LiNiI4 (P2/m)

LiNiI4 was derived from LiMnI4 (P2/m) by replacing Mn by Ni.

How was it computed?
Structure relaxed by r2SCAN+rVV10 in the program VASP. Also run on that structure: the hybrid HSE06 (VASP) and LDA (GPAW). Relaxed separately: rev-vdW-DF2 (VASP).

Computing times, on virtual CPUs of a shared Intel Xeon server
Method | k-points | One run
r2SCAN+rVV10 (VASP) | 5×8×5 | not given
rev-vdW-DF2 (VASP) | 5×8×5 | not given
LDA (GPAW) | 5×8×5 | 8.4 min on 2 CPUs
r2SCAN-L (VASP) | 5×8×5 | not given
r2SCAN (VASP) | 5×8×5 | not given
HSEsol (VASP) | 3×5×3 | not given
HSE06 (VASP) | 6×8×6 | not given
PBEsol+DMFT (w2dynamics) | 10×6×6 | not given
One run is the wall time to compute the 6-atom cell from scratch, at fixed geometry with those k-points, plus any analysis of its bands, orbitals and charges, which differs between methods. HSE06 (VASP) takes its exact exchange from every second k-point along each axis. DMFT's k-points and times are for primitive cells, which can have fewer atoms, and one run covers its bands and all the iterations of its loop.

r2SCAN+rVV10 tends to overstate a metal's moments. The formation energy's elemental references include the I2 molecule. HSE06 tends to make a metal's bands too wide and its moments too large, so a GGA is often nearer to measurement. The density of states is a broadened average over interpolated bands, and can be 20% or more from the value at the Fermi level itself. The spins were started parallel, and another order may lie lower.

Where are the atoms?
The crystal is monoclinic (P2/m). Its primitive cell in POSCAR format:
LiNiI4
1.0
7.049 0 -0.0103
0 3.9443 0
-1.8391 0 6.4106
Li Ni I
1 1 4
Direct
0 0 0
0.5 0.5 0
0.2779 0 0.7598
0.7221 0 0.2402
0.2604 0.5 0.2443
0.7396 0.5 0.7557

What does the calculation predict?
Method | Formation energy (eV/atom) | Spin moment per atom (μB) | Volume per atom (Å³) | Density of states at E_F (states/eV per atom)
r2SCAN+rVV10 | −0.804 | 0.20 | 29.69 | 0.65
HSE06 | n/a | 0.18 | n/a | 0.38
rev-vdW-DF2 | −0.736 | 0.15 | 29.17 | 0.62
LDA | n/a | 0.13 | n/a | 0.75

It has no band gap in r2SCAN+rVV10, and the states at the Fermi level are mainly I p. It has none in HSE06 either. Dynamical mean-field theory (PBEsol+DMFT in w2dynamics; U = 8.9 eV and J = 0.93 eV on Ni d; a static U of 3 eV on I p) describes the paramagnet at 600 K. Such results depend on U and J, and some true Mott insulators stay metals. The paramagnet is a metal whose quasiparticles are damped, so its mass enhancement is rough. It has a mass enhancement of 1.7 and no large unscreened d moment.